Orthorhombic Co2Pd3Pt3 from first principles

Co2Pd3Pt3 was derived from CoPt3 (Pm-3m) by replacing 50% of the Pt by Pd in an ordered pattern. The last r2SCAN run on this cell left a stress of 2.1 GPa, so it isn't at rest in the electronic state that this run found.

Method
r2SCAN: meta-GGA DFT (our DFT code), gave the structure
HSE06: hybrid DFT (our DFT code), relaxed for itself
PBEsol: plane-wave DFT (our DFT code), relaxed for itself
optB86b-vdW+SOC: plane-wave DFT (VASP), at the r2SCAN geometry

Computing times, on virtual CPUs of a shared AMD EPYC server
Method | k-points | One run
r2SCAN (our DFT code) | 9×9×9 | 3 min on 2 CPUs
PBEsol (our DFT code) | 9×9×9 | 2.8 min on 1 CPU
optB86b-vdW+SOC (VASP) | 9×9×9 | not given
v2-sregTM (VASP) | 9×9×9 | not given
r2SCAN+rVV10 (our DFT code) | 9×9×9 | 1.6 min on 2 CPUs
HSE06 (our DFT code) | 7×7×7 | 82 s on 16 CPUs
PBEsol+DMFT (w2dynamics) | 8×8×8 | not given
One run is the wall time to compute the 8-atom cell from scratch, at fixed geometry with those k-points, plus any analysis of its bands, orbitals and charges, which differs between methods. DMFT's k-points and times are for primitive cells, which can have fewer atoms, and one run covers its bands and all the iterations of its loop.

r2SCAN tends to overstate a metal's moments. HSE06 tends to make a metal's bands too wide and its moments too large, so a GGA is often nearer to measurement. The density of states is a broadened average over interpolated bands, and can be 20% or more from the value at the Fermi level itself. Bulk Co2Pd3Pt3 was computed with parallel spins. At its relaxed geometry under PBEsol, the lower of two antiparallel starts ends about 30 meV per magnetic atom higher, and no other order was tried.

Structure
The crystal is orthorhombic, Fmmm (No. 69), with a = 7.713 Å, b = 7.714 Å, c = 7.716 Å. Its sites are Co 8d (1/4, 0, 1/4); Pd 8c (0, 1/4, 1/4), 4a (0, 0, 0); Pt 8e (1/4, 1/4, 0), 4b (0, 0, 1/2).

Properties
Property | r2SCAN | HSE06 | PBEsol | optB86b-vdW+SOC
Spin moment per atom (μB) | 0.82 | 0.89 | 0.75 | 0.72
Volume per atom (Å³) | 14.35 | 14.61 | 13.87 | n/a
Bulk modulus (GPa) | n/a | n/a | 235 | n/a
Density of states within 0.4 eV of E_F (states/eV per atom) | 0.98 | 0.50 | 1.38 | 1.43
Shear modulus (GPa) | n/a | n/a | 94 | n/a
Debye temperature from elasticity (K) | n/a | n/a | 344 | n/a

It has no band gap in r2SCAN, and the states at the Fermi level are mainly Pt d, Pd d and Co d. It has none in HSE06 either. Local-orbital PBEsol in the program CP2K has no result, as it failed a test of convergence. Dynamical mean-field theory (PBEsol+DMFT in w2dynamics; U = 7.3 eV and J = 0.88 eV on Co d; U = 5.1 eV and J = 0.7 eV on Pd d) describes the paramagnet at 600 K. Such results depend on U and J. The paramagnet is a bad metal, in which d electrons of Co scatter too strongly to form quasiparticles, so it has no mass enhancement. It has unscreened d moments of up to 1.8 μB.

Stability
At 0 K, r2SCAN finds no imaginary vibration at the zone centre.